Relaxed structures: GeBiSbTe4

In GeBiSbTe4, every Sb atom was replaced by Ga or In. Each began in the structure of GeBiSbTe4, and the atoms and the lattice relaxed within its symmetry.

GeBiGaTe4 (P2), held on the lattice of GeBiSbTe4, relaxed in PBE (GPAW):
{"group": "P2", "cell": {"a": 7.402, "b": 9.168, "c": 7.408, "beta": 109.31}, "sites": [["Bi", "1c", 0.5, 0.7638, 0], ["Bi", "1d", 0.5, 0.0198, 0.5], ["Ga", "1a", 0, 0.5487, 0], ["Ga", "1b", 0, 0.3343, 0.5], ["Ge", "1a", 0, 0.0314, 0], ["Ge", "1d", 0.5, 0.5191, 0.5], ["Te", "2e", 0.2099, 0.2381, 0.2769], ["Te", "2e", 0.2324, 0.9745, 0.752], ["Te", "2e", 0.2503, 0.7235, 0.2709], ["Te", "2e", 0.2519, 0.4553, 0.8009]]}
